Relaxed structures: HfZr3O8

In HfZr3O8, every O atom was replaced by S or Se. Each began in the structure of HfZr3O8, and the atoms and the lattice relaxed within its symmetry.

HfZr3O8 (I-42m), relaxed in PBE (GPAW):
{"group": "I-42m", "cell": {"a": 5.105, "c": 10.511}, "sites": [["Hf", "2a", 0, 0, 0], ["O", "8i", 0.244, 0.244, 0.1528], ["O", "8i", 0.2476, 0.2476, 0.4029], ["Zr", "2b", 0, 0, 0.5], ["Zr", "4d", 0, 0.5, 0.25]]}
